Relaxed structures: SiGe5N8

In SiGe5N8, every N atom was replaced by P, As or Sb. Each began in the structure of SiGe5N8, and the atoms and the lattice relaxed within its symmetry.

SiGe5N8 (Pm), relaxed in SCAN (VASP):
{"group": "Pm", "cell": {"a": 8.001, "b": 3.065, "c": 8.012, "beta": 119.9}, "sites": [["Ge", "1a", 0.4087, 0, 0.1727], ["Ge", "1a", 0.8277, 0, 0.238], ["Ge", "1b", 0.1653, 0.5, 0.7627], ["Ge", "1b", 0.2345, 0.5, 0.4063], ["Ge", "1b", 0.5985, 0.5, 0.8253], ["N", "1a", 0.0152, 0, 0.6959], ["N", "1a", 0.3005, 0, 0.3284], ["N", "1a", 0.67, 0, 0.3444], ["N", "1a", 0.6745, 0, 0.9723], ["N", "1b", 0.3327, 0.5, 0.0264], ["N", "1b", 0.3336, 0.5, 0.6678], ["N", "1b", 0.7016, 0.5, 0.6593], ["N", "1b", 0.9721, 0.5, 0.3088], ["Si", "1a", 0.7652, 0, 0.5917]]}

SiGe5P8 (Pm), unstable to distortion according to a learned potential, relaxed in PBE (VASP):
{"group": "Pm", "cell": {"a": 9.881, "b": 3.801, "c": 9.948, "beta": 119.28}, "sites": [["Ge", "1a", 0.176, 0, 0.401], ["Ge", "1a", 0.2137, 0, 0.8384], ["Ge", "1a", 0.5932, 0, 0.7895], ["Ge", "1b", 0.4054, 0.5, 0.2329], ["Ge", "1b", 0.8192, 0.5, 0.6115], ["P", "1a", 0.3183, 0, 0.6712], ["P", "1a", 0.4054, 0, 0.376], ["P", "1a", 0.651, 0, 0.0523], ["P", "1a", 0.9665, 0, 0.6199], ["P", "1b", 0.0347, 0.5, 0.2515], ["P", "1b", 0.3568, 0.5, 0.9747], ["P", "1b", 0.5997, 0.5, 0.65], ["P", "1b", 0.6786, 0.5, 0.3435], ["Si", "1b", 0.7815, 0.5, 0.1874]]}

SiGe5P8 (Pm), unstable to distortion according to a learned potential, relaxed in LDA (SIESTA):
{"group": "Pm", "cell": {"a": 9.633, "b": 3.73, "c": 9.819, "beta": 119.04}, "sites": [["Ge", "1a", 0.1819, 0, 0.4043], ["Ge", "1a", 0.2049, 0, 0.8441], ["Ge", "1a", 0.5924, 0, 0.7912], ["Ge", "1b", 0.4038, 0.5, 0.2317], ["Ge", "1b", 0.8136, 0.5, 0.6125], ["P", "1a", 0.3128, 0, 0.6748], ["P", "1a", 0.4212, 0, 0.3881], ["P", "1a", 0.6466, 0, 0.0539], ["P", "1a", 0.9631, 0, 0.6126], ["P", "1b", 0.0455, 0.5, 0.246], ["P", "1b", 0.3622, 0.5, 0.974], ["P", "1b", 0.5813, 0.5, 0.6388], ["P", "1b", 0.6824, 0.5, 0.3425], ["Si", "1b", 0.7883, 0.5, 0.1854]]}

SiGe5Sb8 (Pm), unstable to distortion according to a learned potential, relaxed in PBE (VASP):
{"group": "Pm", "cell": {"a": 10.96, "b": 4.092, "c": 11.273, "beta": 118.54}, "sites": [["Ge", "1a", 0.7823, 0, 0.2121], ["Ge", "1a", 0.7929, 0, 0.6154], ["Ge", "1b", 0.1868, 0.5, 0.3826], ["Ge", "1b", 0.2069, 0.5, 0.7829], ["Ge", "1b", 0.8179, 0.5, 0.9565], ["Sb", "1a", 0.0532, 0, 0.6333], ["Sb", "1a", 0.1405, 0, 0.2084], ["Sb", "1a", 0.6281, 0, 0.3421], ["Sb", "1a", 0.6383, 0, 0.9408], ["Sb", "1b", 0.369, 0.5, 0.6563], ["Sb", "1b", 0.4115, 0.5, 0.0491], ["Sb", "1b", 0.6789, 0.5, 0.6795], ["Sb", "1b", 0.9329, 0.5, 0.3706], ["Si", "1a", 0.3608, 0, 0.1703]]}

SiGe5Sb8 (Pm), unstable to distortion according to a learned potential, relaxed in SCAN (VASP):
{"group": "Pm", "cell": {"a": 10.848, "b": 4.039, "c": 11.13, "beta": 118.49}, "sites": [["Ge", "1a", 0.7862, 0, 0.213], ["Ge", "1a", 0.789, 0, 0.6147], ["Ge", "1b", 0.1908, 0.5, 0.3847], ["Ge", "1b", 0.2041, 0.5, 0.7823], ["Ge", "1b", 0.8147, 0.5, 0.9527], ["Sb", "1a", 0.0488, 0, 0.6339], ["Sb", "1a", 0.1448, 0, 0.2104], ["Sb", "1a", 0.6306, 0, 0.3422], ["Sb", "1a", 0.6372, 0, 0.9418], ["Sb", "1b", 0.3707, 0.5, 0.6584], ["Sb", "1b", 0.41, 0.5, 0.046], ["Sb", "1b", 0.6724, 0.5, 0.6759], ["Sb", "1b", 0.9369, 0.5, 0.3729], ["Si", "1a", 0.3639, 0, 0.1711]]}

SiGe5Sb8 (Pm), unstable to distortion according to a learned potential, relaxed in LDA (SIESTA):
{"group": "Pm", "cell": {"a": 10.625, "b": 4.036, "c": 10.984, "beta": 118.4}, "sites": [["Ge", "1a", 0.1544, 0, 0.9784], ["Ge", "1a", 0.1884, 0, 0.3675], ["Ge", "1a", 0.5572, 0, 0.7811], ["Ge", "1b", 0.449, 0.5, 0.2156], ["Ge", "1b", 0.8165, 0.5, 0.6262], ["Sb", "1a", 0.2641, 0, 0.6443], ["Sb", "1a", 0.4427, 0, 0.3702], ["Sb", "1a", 0.6345, 0, 0.0525], ["Sb", "1a", 0.9971, 0, 0.698], ["Sb", "1b", 0.072, 0.5, 0.1854], ["Sb", "1b", 0.3115, 0.5, 0.94], ["Sb", "1b", 0.5634, 0.5, 0.6295], ["Sb", "1b", 0.7354, 0.5, 0.3522], ["Si", "1b", 0.8139, 0.5, 0.1592]]}
